Relaxed structures: Ba3SnO

In Ba3SnO, one O atom in 8 was replaced by H, Cl or Br. All runs used one cell of 40 atoms, in which the atoms and the lattice relaxed.

H substituting for O in Ba3SnO (Pm-3m), 1 in 8, spin-polarized, relaxed in r2SCAN:
{"group": "Pm-3m", "cell": {"a": 10.963}, "sites": [["Ba", "6e", 0, 0, 0.2618], ["Ba", "6f", 0.2509, 0.5, 0.5], ["Ba", "12h", 0, 0.2529, 0.5], ["H", "1a", 0, 0, 0], ["O", "1b", 0.5, 0.5, 0.5], ["O", "3c", 0, 0.5, 0.5], ["O", "3d", 0, 0, 0.5], ["Sn", "8g", 0.249, 0.249, 0.249]]}

H substituting for O in Ba3SnO (Pm-3m), 1 in 8, spin-polarized, relaxed in PBEsol:
{"group": "Pm-3m", "cell": {"a": 10.787}, "sites": [["Ba", "6e", 0, 0, 0.2608], ["Ba", "6f", 0.2508, 0.5, 0.5], ["Ba", "12h", 0, 0.2526, 0.5], ["H", "1a", 0, 0, 0], ["O", "1b", 0.5, 0.5, 0.5], ["O", "3c", 0, 0.5, 0.5], ["O", "3d", 0, 0, 0.5], ["Sn", "8g", 0.249, 0.249, 0.249]]}

Cl substituting for O in Ba3SnO (Pm-3m), 1 in 8, spin-polarized, relaxed in r2SCAN:
{"group": "Pm-3m", "cell": {"a": 11.056}, "sites": [["Ba", "6e", 0, 0, 0.2722], ["Ba", "6f", 0.252, 0.5, 0.5], ["Ba", "12h", 0, 0.2553, 0.5], ["Cl", "1a", 0, 0, 0], ["O", "1b", 0.5, 0.5, 0.5], ["O", "3c", 0, 0.5, 0.5], ["O", "3d", 0, 0, 0.5], ["Sn", "8g", 0.2502, 0.2502, 0.2502]]}

Cl substituting for O in Ba3SnO (Pm-3m), 1 in 8, spin-polarized, relaxed in PBEsol:
{"group": "Pm-3m", "cell": {"a": 10.881}, "sites": [["Ba", "6e", 0, 0, 0.2711], ["Ba", "6f", 0.2515, 0.5, 0.5], ["Ba", "12h", 0, 0.2547, 0.5], ["Cl", "1a", 0, 0, 0], ["O", "1b", 0.5, 0.5, 0.5], ["O", "3c", 0, 0.5, 0.5], ["O", "3d", 0, 0, 0.5], ["Sn", "8g", 0.2503, 0.2503, 0.2503]]}

Br substituting for O in Ba3SnO (Pm-3m), 1 in 8, spin-polarized, relaxed in r2SCAN:
{"group": "Pm-3m", "cell": {"a": 11.1}, "sites": [["Ba", "6e", 0, 0, 0.2765], ["Ba", "6f", 0.2527, 0.5, 0.5], ["Ba", "12h", 0, 0.2565, 0.5], ["Br", "1a", 0, 0, 0], ["O", "1b", 0.5, 0.5, 0.5], ["O", "3c", 0, 0.5, 0.5], ["O", "3d", 0, 0, 0.5], ["Sn", "8g", 0.2508, 0.2508, 0.2508]]}

Br substituting for O in Ba3SnO (Pm-3m), 1 in 8, spin-polarized, relaxed in PBEsol:
{"group": "Pm-3m", "cell": {"a": 10.928}, "sites": [["Ba", "6e", 0, 0, 0.2759], ["Ba", "6f", 0.2524, 0.5, 0.5], ["Ba", "12h", 0, 0.2562, 0.5], ["Br", "1a", 0, 0, 0], ["O", "1b", 0.5, 0.5, 0.5], ["O", "3c", 0, 0.5, 0.5], ["O", "3d", 0, 0, 0.5], ["Sn", "8g", 0.2507, 0.2507, 0.2507]]}
